Relaxed structures: PrRu2P2

In PrRu2P2, one Pr atom in 5 was replaced by Y or Ba. All runs used one cell of 25 atoms, in which the atoms and the lattice relaxed.

PrRu2P2 (I4/mmm), spin-polarized, relaxed in r2SCAN (VASP) (doubtful: it relaxed to a cell whose proportions differ from the given one's by over 8%):
{"group": "I4/mmm", "cell": {"a": 4.039, "c": 10.49}, "sites": [["P", "4e", 0, 0, 0.3595], ["Pr", "2a", 0, 0, 0], ["Ru", "4d", 0, 0.5, 0.25]]}

PrRu2P2 (I4/mmm), spin-polarized, relaxed in HISS (our DFT code):
{"group": "I4/mmm", "cell": {"a": 4.034, "c": 9.849}, "sites": [["P", "4e", 0, 0, 0.3667], ["Pr", "2a", 0, 0, 0], ["Ru", "4d", 0, 0.5, 0.25]]}

Y substituting for Pr in PrRu2P2 (I4/mmm), 1 in 5, spin-polarized, relaxed in PBEsol (our DFT code):
{"group": "I4/m", "cell": {"a": 8.995, "c": 9.62}, "sites": [["P", "4e", 0, 0, 0.3748], ["P", "16i", 0.1005, 0.7, 0.1256], ["Pr", "8h", 0.1003, 0.7, 0.5], ["Ru", "4d", 0, 0.5, 0.25], ["Ru", "16i", 0.0997, 0.1997, 0.2488], ["Y", "2a", 0, 0, 0]]}

Y substituting for Pr in PrRu2P2 (I4/mmm), 1 in 5, spin-polarized, relaxed in r2SCAN (VASP) (doubtful: the cells may differ in a second way, such as a distortion that only some of them made, so their differences needn't come from the stated change):
{"group": "I4/m", "cell": {"a": 9.076, "c": 9.914}, "sites": [["P", "4e", 0, 0, 0.3645], ["P", "16i", 0.1007, 0.6994, 0.1314], ["Pr", "8h", 0.0993, 0.7013, 0.5], ["Ru", "4d", 0, 0.5, 0.25], ["Ru", "16i", 0.0997, 0.1995, 0.2465], ["Y", "2a", 0, 0, 0]]}

Y substituting for Pr in PrRu2P2 (I4/mmm), 1 in 5, spin-polarized, relaxed in HSE06 (our DFT code):
{"group": "I4/m", "cell": {"a": 9.028, "c": 9.802}, "sites": [["P", "4e", 0, 0, 0.3667], ["P", "16i", 0.1009, 0.6993, 0.1306], ["Pr", "8h", 0.0993, 0.701, 0.5], ["Ru", "4d", 0, 0.5, 0.25], ["Ru", "16i", 0.0996, 0.1994, 0.2468], ["Y", "2a", 0, 0, 0]]}
